Relaxed structures: HgZn2S3

One point defect at a time was put into HgZn2S3: Zn vacancy (site 2 of 2); Hg vacancy (site 1 of 2); Zn-on-Hg antisite (site 1 of 2). The perfect cell has 24 atoms. Its lattice was held, and the atoms relaxed.

HgZn2S3 (R3), relaxed in r2SCAN:
{"group": "R3", "cell": {"a": 6.789, "c": 19.427}, "sites": [["Hg", "3a", 0, 0, 0.503], ["Hg", "3a", 0, 0, 0.8249], ["S", "3a", 0, 0, 0.0441], ["S", "3a", 0, 0, 0.3718], ["S", "3a", 0, 0, 0.6965], ["S", "9b", 0.025, 0.3502, 0.8805], ["Zn", "3a", 0, 0, 0.1666], ["Zn", "9b", 0.0011, 0.3421, 0.6672]]}

HgZn2S3 (R3), relaxed in PBEsol:
{"group": "R3", "cell": {"a": 6.744, "c": 19.27}, "sites": [["Hg", "3a", 0, 0, 0.5029], ["Hg", "3a", 0, 0, 0.8256], ["S", "3a", 0, 0, 0.0438], ["S", "3a", 0, 0, 0.3719], ["S", "3a", 0, 0, 0.6968], ["S", "9b", 0.0244, 0.3502, 0.8803], ["Zn", "3a", 0, 0, 0.1661], ["Zn", "9b", 0.001, 0.3415, 0.6673]]}

HgZn2S3 (R3), relaxed in r2SCAN+SOC:
{"group": "R3", "cell": {"a": 6.781, "c": 19.397}, "sites": [["Hg", "3a", 0, 0, 0.1747], ["Hg", "3a", 0, 0, 0.4973], ["S", "3a", 0, 0, 0.303], ["S", "3a", 0, 0, 0.6281], ["S", "3a", 0, 0, 0.956], ["S", "9b", 0.0075, 0.3169, 0.7863], ["Zn", "3a", 0, 0, 0.8335], ["Zn", "9b", 0.0083, 0.3345, 0.6661]]}

A neutral Zn vacancy (site 2 of 2) in HgZn2S3 (R3), 24-atom cell, relaxed in r2SCAN:
23
Lattice="-3.3946 5.8796 0 3.3946 5.8796 0 0 -3.9197 -12.9512" pbc="T T T"
Zn -1.157 1.99 -12.886
Zn 2.25 3.882 -12.886
Zn -1.093 5.887 -12.886
S -1.019 2.203 -10.587
S 1.996 3.896 -10.587
S -0.977 5.66 -10.587
Hg 0 0 -9.896
Hg 0 7.839 -9.763
S 0 0 -7.247
S 0 3.92 -7.2
S 0 7.839 -7.145
Zn -1.083 1.985 -6.539
Zn 2.217 3.949 -6.539
Zn -1.134 5.825 -6.539
S -1.037 1.838 -4.146
S 2.321 4.063 -4.146
S -1.284 5.858 -4.146
Zn 0 0 -3.184
Hg 0 7.839 -3.248
Hg 0 3.92 -3.126
S 0 0 -0.813
S 0 7.839 -0.722
S 0 3.92 -0.607

A neutral Zn vacancy (site 2 of 2) in HgZn2S3 (R3), 24-atom cell, relaxed in PBEsol:
23
Lattice="-3.3718 5.8402 0 3.3718 5.8402 0 0 -3.8934 -12.8466" pbc="T T T"
Zn -1.147 1.978 -12.771
Zn 2.232 3.858 -12.771
Zn -1.086 5.844 -12.771
S -0.994 2.212 -10.482
S 1.953 3.873 -10.482
S -0.959 5.595 -10.482
Hg 0 0 -9.825
Hg 0 7.787 -9.712
S 0 0 -7.196
S 0 3.893 -7.169
S 0 7.787 -7.103
Zn -1.078 1.973 -6.493
Zn 2.202 3.92 -6.493
Zn -1.124 5.787 -6.493
S -1.031 1.829 -4.114
S 2.303 4.033 -4.114
S -1.272 5.818 -4.114
Hg 0 7.787 -3.225
Zn 0 0 -3.15
Hg 0 3.893 -3.1
S 0 0 -0.794
S 0 7.787 -0.719
S 0 3.893 -0.598

A neutral Zn vacancy (site 2 of 2) in HgZn2S3 (R3), 24-atom cell, relaxed in r2SCAN+SOC:
23
Lattice="-3.3906 5.8726 0 3.3906 5.8726 0 0 -3.9151 -12.9315" pbc="T T T"
Zn -1.156 1.984 -12.866
Zn 2.25 3.879 -12.866
Zn -1.094 5.882 -12.866
S -1.024 2.187 -10.566
S 2.008 3.893 -10.566
S -0.985 5.666 -10.566
Hg 0 0 -9.873
Hg 0 7.83 -9.747
S 0 0 -7.237
S 0 3.915 -7.199
S 0 7.83 -7.142
Zn -1.082 1.986 -6.53
Zn 2.211 3.943 -6.53
Zn -1.13 5.816 -6.53
S -1.041 1.84 -4.137
S 2.318 4.051 -4.137
S -1.276 5.854 -4.137
Zn 0 0 -3.181
Hg 0 7.83 -3.236
Hg 0 3.915 -3.128
S 0 0 -0.812
S 0 7.83 -0.72
S 0 3.915 -0.617

A neutral Hg vacancy (site 1 of 2) in HgZn2S3 (R3), 24-atom cell, relaxed in r2SCAN:
23
Lattice="-3.3946 5.8796 0 3.3946 5.8796 0 0 -3.9197 -12.9512" pbc="T T T"
Zn -1.177 2.001 -12.851
Zn 2.25 3.86 -12.851
Zn -1.073 5.898 -12.851
S -1.25 2.103 -10.541
S 2.199 3.745 -10.541
S -0.948 5.911 -10.541
Hg 0 0 -9.911
Zn 0 3.92 -9.757
S 0 0 -7.251
S 0 3.92 -7.335
S 0 7.839 -7.189
Zn -1.154 1.958 -6.586
Zn 2.276 3.901 -6.586
Zn -1.122 5.9 -6.586
S -1.038 1.856 -4.176
S 2.306 4.053 -4.176
S -1.268 5.851 -4.176
Zn 0 0 -3.228
Hg 0 7.839 -3.229
Hg 0 3.92 -3.093
S 0 0 -0.848
S 0 7.839 -0.687
S 0 3.92 -0.576

A neutral Hg vacancy (site 1 of 2) in HgZn2S3 (R3), 24-atom cell, relaxed in PBEsol:
23
Lattice="-3.3718 5.8402 0 3.3718 5.8402 0 0 -3.8934 -12.8466" pbc="T T T"
Zn -1.167 1.983 -12.742
Zn 2.238 3.838 -12.742
Zn -1.071 5.86 -12.742
S -1.264 2.082 -10.442
S 2.2 3.705 -10.442
S -0.937 5.893 -10.442
Hg 0 0 -9.833
Zn 0 3.893 -9.691
S 0 3.893 -7.279
S 0 0 -7.196
S 0 7.787 -7.162
Zn -1.149 1.947 -6.535
Zn 2.261 3.872 -6.535
Zn -1.111 5.862 -6.535
S -1.038 1.844 -4.143
S 2.294 4.02 -4.143
S -1.256 5.817 -4.143
Zn 0 0 -3.196
Hg 0 7.787 -3.194
Hg 0 3.893 -3.082
S 0 0 -0.836
S 0 7.787 -0.675
S 0 3.893 -0.579

A neutral Hg vacancy (site 1 of 2) in HgZn2S3 (R3), 24-atom cell, relaxed in r2SCAN+SOC:
23
Lattice="-3.3906 5.8726 0 3.3906 5.8726 0 0 -3.9151 -12.9315" pbc="T T T"
Zn -1.173 1.995 -12.833
Zn 2.249 3.859 -12.833
Zn -1.076 5.891 -12.833
S -1.242 2.093 -10.523
S 2.2 3.751 -10.523
S -0.957 5.902 -10.523
Hg 0 0 -9.891
Zn 0 3.915 -9.739
S 0 3.915 -7.322
S 0 0 -7.241
S 0 7.83 -7.187
Zn -1.155 1.956 -6.576
Zn 2.274 3.894 -6.576
Zn -1.119 5.895 -6.576
S -1.042 1.857 -4.165
S 2.304 4.042 -4.165
S -1.262 5.847 -4.165
Zn 0 0 -3.22
Hg 0 7.83 -3.22
Hg 0 3.915 -3.097
S 0 0 -0.844
S 0 7.83 -0.689
S 0 3.915 -0.589

A neutral Zn-on-Hg antisite (site 1 of 2) in HgZn2S3 (R3), 24-atom cell, relaxed in r2SCAN:
24
Lattice="-3.3946 5.8796 0 3.3946 5.8796 0 0 -3.9197 -12.9512" pbc="T T T"
Zn -1.192 1.996 -12.906
Zn 2.262 3.85 -12.906
Zn -1.07 5.914 -12.906
S -1.235 2.111 -10.55
S 2.184 3.755 -10.55
S -0.949 5.894 -10.55
Hg 0 0 -9.776
Zn 0 3.92 -9.702
Zn 0 7.839 -9.651
S 0 3.92 -7.326
S 0 7.839 -7.287
S 0 0 -7.219
Zn -1.123 1.967 -6.529
Zn 2.253 3.924 -6.529
Zn -1.13 5.869 -6.529
S -1.048 1.867 -4.178
S 2.302 4.038 -4.178
S -1.254 5.854 -4.178
Zn 0 0 -3.289
Hg 0 7.839 -3.215
Hg 0 3.92 -3.079
S 0 0 -0.874
S 0 7.839 -0.668
S 0 3.92 -0.551

A neutral Zn-on-Hg antisite (site 1 of 2) in HgZn2S3 (R3), 24-atom cell, relaxed in PBEsol:
24
Lattice="-3.3718 5.8402 0 3.3718 5.8402 0 0 -3.8934 -12.8466" pbc="T T T"
Zn -1.181 1.98 -12.806
Zn 2.248 3.828 -12.806
Zn -1.067 5.873 -12.806
S -1.223 2.091 -10.464
S 2.173 3.736 -10.464
S -0.95 5.854 -10.464
Hg 0 0 -9.698
Zn 0 3.893 -9.623
Zn 0 7.787 -9.573
S 0 3.893 -7.263
S 0 0 -7.161
S 0 7.787 -7.225
Zn -1.116 1.953 -6.476
Zn 2.238 3.897 -6.476
Zn -1.122 5.83 -6.476
S -1.044 1.855 -4.139
S 2.288 4.009 -4.139
S -1.244 5.817 -4.139
Zn 0 0 -3.251
Hg 0 7.787 -3.191
Hg 0 3.893 -3.067
S 0 0 -0.863
S 0 7.787 -0.666
S 0 3.893 -0.556

A neutral Zn-on-Hg antisite (site 1 of 2) in HgZn2S3 (R3), 24-atom cell, relaxed in r2SCAN+SOC:
24
Lattice="-3.3906 5.8726 0 3.3906 5.8726 0 0 -3.9151 -12.9315" pbc="T T T"
Zn -1.188 1.991 -12.89
Zn 2.26 3.848 -12.89
Zn -1.072 5.906 -12.89
S -1.229 2.101 -10.534
S 2.185 3.758 -10.534
S -0.956 5.886 -10.534
Hg 0 0 -9.755
Zn 0 3.915 -9.688
Zn 0 7.83 -9.639
S 0 3.915 -7.313
S 0 7.83 -7.277
S 0 0 -7.208
Zn -1.122 1.965 -6.517
Zn 2.25 3.918 -6.517
Zn -1.128 5.862 -6.517
S -1.051 1.867 -4.167
S 2.299 4.029 -4.167
S -1.248 5.849 -4.167
Zn 0 0 -3.28
Hg 0 7.83 -3.208
Hg 0 3.915 -3.082
S 0 0 -0.871
S 0 7.83 -0.671
S 0 3.915 -0.562
